Computed properties of La2Cu2SO3 (R-3m)

This crystal was derived from LaCuO2 (R-3m) by replacing 25% of the O by S in an ordered pattern.

How was it computed?
VASP relaxed the cell in PBEsol, with PBE PAW potentials (O, S, Cu, La), a 520 eV cutoff, Gaussian smearing of 0.02 eV, at least 30 steps in each loop of a response to a field. That geometry also served for G0W0@r2SCAN (VASP).

Computing times, on virtual CPUs of a shared Intel Xeon server
Method | k-points | One run
PBEsol (VASP) | 4×4×4 | not given
HSE06 (Quantum ESPRESSO) | 2×2×2 | 15 min on 16 CPUs
PBEsol0 (VASP) | 2×2×2 | not given
G0W0@r2SCAN (VASP) | 2×2×2 | not given
One run is the wall time to compute the 16-atom cell from scratch, at fixed geometry with those k-points, plus any analysis of its bands, orbitals and charges, which differs between methods.

A machine-learned potential finds that this structure, once disturbed, distorts and gains at least 165 meV per atom. The G0W0@r2SCAN gap is rough, as its basis and k-mesh aren't fully converged. The formation energy's elemental references include the S8 molecule. Optical values are for the mean permittivity over polarisations, from direct transitions, broadened by 0.1 eV or more, and lack excitons, local fields and phonons. They have a k-mesh of their own (6×6×6), which can leave them a few per cent off. For G0W0@r2SCAN they come from the transitions of PBEsol, all moved by the difference between the direct gaps, which can jump by a few tenths of an eV where that gap changes its k-point or its bands. The onset of absorption is not the band gap. In tests on known crystals, it was typically 23% too low in PBEsol and 8% too low in r2SCAN.

Where are the atoms?
The crystal is trigonal (R-3m). Its primitive cell in extended XYZ format, in Å:
16
Lattice="-4.0235 2.323 -5.939 4.0235 2.323 -5.939 0 -4.6459 -5.939" pbc="T T T"
O 2.006 1.165 -4.838
O 0 -0.007 -10.777
O -2.006 1.165 -4.838
O -2.006 -1.165 -12.979
O 2.006 -1.165 -12.979
O 0 0.007 -7.04
S 0 -2.323 -4.888
S 0 2.323 -12.93
Cu 2.012 1.161 -2.97
Cu 0 -2.323 -2.97
Cu 0 0 -8.909
Cu -2.012 1.161 -2.97
La 0 0 0
La 2.012 -1.161 -5.939
La -2.012 -1.161 -5.939
La 0 2.323 -5.939

What does the calculation predict?
Method | Band gap (eV) | Formation energy (eV/atom) | Volume per atom (Å³) | Onset of strong absorption (10 per μm), in eV
PBEsol | 2.04 | −1.796 | 20.82 | 2.62
G0W0@r2SCAN | 2.94 | n/a | n/a | 3.44

In PBEsol the gap is direct in this ordered cell; the valence edge is mainly Cu d and O p. The hybrid PBEsol0 in the program VASP disagrees on the band gap, giving 4.12 eV.

What is known of its stability?
At 0 K, the machine-learned potential MACE-MPA-0 finds it unstable against strain.